Relaxed structures: BaNbAs

One point defect at a time was put into BaNbAs: As-on-Nb antisite; Ba vacancy; O interstitial. The perfect cell has 24 atoms. Its lattice was held, and the atoms relaxed.

BaNbAs (P4/nmm), relaxed in r2SCAN+D3(BJ):
{"group": "P4/nmm", "origin": 2, "cell": {"a": 4.032, "c": 11.027}, "sites": [["As", "2c", 0.25, 0.25, 0.8377], ["Ba", "2c", 0.25, 0.25, 0.3043], ["Nb", "2a", 0.25, 0.75, 0]]}

A neutral As-on-Nb antisite in BaNbAs (P4/nmm), 24-atom cell, relaxed in r2SCAN:
{"group": "I-4m2", "cell": {"a": 8.112, "c": 22.366}, "sites": [["As", "2b", 0, 0, 0.5], ["As", "8i", 0, 0.2536, 0.0734], ["As", "8i", 0, 0.2654, 0.5889], ["Ba", "8i", 0, 0.2376, 0.8495], ["Ba", "8i", 0, 0.2542, 0.3506], ["Nb", "2a", 0, 0, 0], ["Nb", "4f", 0, 0.5, 0.5066], ["Nb", "8g", 0.2248, 0.2248, 0.5]]}

A neutral As-on-Nb antisite in BaNbAs (P4/nmm), 24-atom cell, relaxed in PBEsol:
{"group": "I-4m2", "cell": {"a": 8.025, "c": 21.732}, "sites": [["As", "2a", 0, 0, 0], ["As", "8i", 0, 0.2544, 0.575], ["As", "8i", 0, 0.2638, 0.0908], ["Ba", "8i", 0, 0.2365, 0.3481], ["Ba", "8i", 0, 0.2555, 0.849], ["Nb", "2b", 0, 0, 0.5], ["Nb", "4f", 0, 0.5, 0.0067], ["Nb", "8g", 0.2253, 0.2253, 0]]}

A neutral As-on-Nb antisite in BaNbAs (P4/nmm), 24-atom cell, relaxed in r2SCAN+D3(BJ):
{"group": "I-4m2", "cell": {"a": 8.065, "c": 22.054}, "sites": [["As", "2a", 0, 0, 0], ["As", "8i", 0, 0.2538, 0.5745], ["As", "8i", 0, 0.2648, 0.0901], ["Ba", "8i", 0, 0.2372, 0.3475], ["Ba", "8i", 0, 0.2545, 0.8486], ["Nb", "2b", 0, 0, 0.5], ["Nb", "4f", 0, 0.5, 0.0067], ["Nb", "8g", 0.2252, 0.2252, 0]]}

A neutral Ba vacancy in BaNbAs (P4/nmm), 24-atom cell, relaxed in r2SCAN:
{"group": "I4mm", "cell": {"a": 8.112, "c": 22.366}, "sites": [["As", "2a", 0, 0, 0.4174], ["As", "2a", 0, 0, 0.9217], ["As", "4b", 0, 0.5, 0.4198], ["As", "8c", 0.25, 0.25, 0.5795], ["Ba", "2a", 0, 0, 0.647], ["Ba", "4b", 0, 0.5, 0.1484], ["Ba", "8c", 0.2464, 0.2464, 0.8524], ["Nb", "8d", 0, 0.2479, 0.4988], ["Nb", "8d", 0, 0.2509, 0.0006]]}

A neutral Ba vacancy in BaNbAs (P4/nmm), 24-atom cell, relaxed in PBEsol:
{"group": "I4mm", "cell": {"a": 8.025, "c": 21.732}, "sites": [["As", "2a", 0, 0, 0.416], ["As", "2a", 0, 0, 0.9198], ["As", "4b", 0, 0.5, 0.4181], ["As", "8c", 0.2496, 0.2496, 0.0816], ["Ba", "2a", 0, 0, 0.6494], ["Ba", "4b", 0, 0.5, 0.1507], ["Ba", "8c", 0.2466, 0.2466, 0.8501], ["Nb", "8d", 0, 0.2481, 0.499], ["Nb", "8d", 0, 0.251, 0.0005]]}

A neutral Ba vacancy in BaNbAs (P4/nmm), 24-atom cell, relaxed in r2SCAN+D3(BJ):
{"group": "I4mm", "cell": {"a": 8.065, "c": 22.054}, "sites": [["As", "2a", 0, 0, 0.4164], ["As", "2a", 0, 0, 0.9204], ["As", "4b", 0, 0.5, 0.4187], ["As", "8c", 0.2494, 0.2494, 0.081], ["Ba", "2a", 0, 0, 0.6491], ["Ba", "4b", 0, 0.5, 0.1507], ["Ba", "8c", 0.2466, 0.2466, 0.8502], ["Nb", "8d", 0, 0.2481, 0.499], ["Nb", "8d", 0, 0.2508, 0.0006]]}

A neutral O interstitial in BaNbAs (P4/nmm), 24-atom cell, relaxed in r2SCAN:
{"group": "I-4m2", "cell": {"a": 8.112, "c": 22.366}, "sites": [["As", "8i", 0, 0.2439, 0.9191], ["As", "8i", 0, 0.2515, 0.4197], ["Ba", "8i", 0, 0.2555, 0.6463], ["Ba", "8i", 0, 0.2711, 0.1658], ["Nb", "2a", 0, 0, 0], ["Nb", "2b", 0, 0, 0.5], ["Nb", "4f", 0, 0.5, 0.5], ["Nb", "8g", 0.2489, 0.2489, 0], ["O", "2c", 0, 0.5, 0.25]]}

A neutral O interstitial in BaNbAs (P4/nmm), 24-atom cell, relaxed in PBEsol:
{"group": "I-4m2", "cell": {"a": 8.025, "c": 21.732}, "sites": [["As", "8i", 0, 0.2439, 0.9172], ["As", "8i", 0, 0.2513, 0.4182], ["Ba", "8i", 0, 0.2553, 0.6487], ["Ba", "8i", 0, 0.2697, 0.166], ["Nb", "2a", 0, 0, 0], ["Nb", "2b", 0, 0, 0.5], ["Nb", "4f", 0, 0.5, 0.5003], ["Nb", "8g", 0.2489, 0.2489, 0], ["O", "2c", 0, 0.5, 0.25]]}

A neutral O interstitial in BaNbAs (P4/nmm), 24-atom cell, relaxed in r2SCAN+D3(BJ):
{"group": "I-4m2", "cell": {"a": 8.065, "c": 22.054}, "sites": [["As", "8i", 0, 0.244, 0.918], ["As", "8i", 0, 0.2513, 0.4186], ["Ba", "8i", 0, 0.2556, 0.6485], ["Ba", "8i", 0, 0.2692, 0.1663], ["Nb", "2a", 0, 0, 0], ["Nb", "2b", 0, 0, 0.5], ["Nb", "4f", 0, 0.5, 0.5001], ["Nb", "8g", 0.249, 0.249, 0], ["O", "2c", 0, 0.5, 0.25]]}
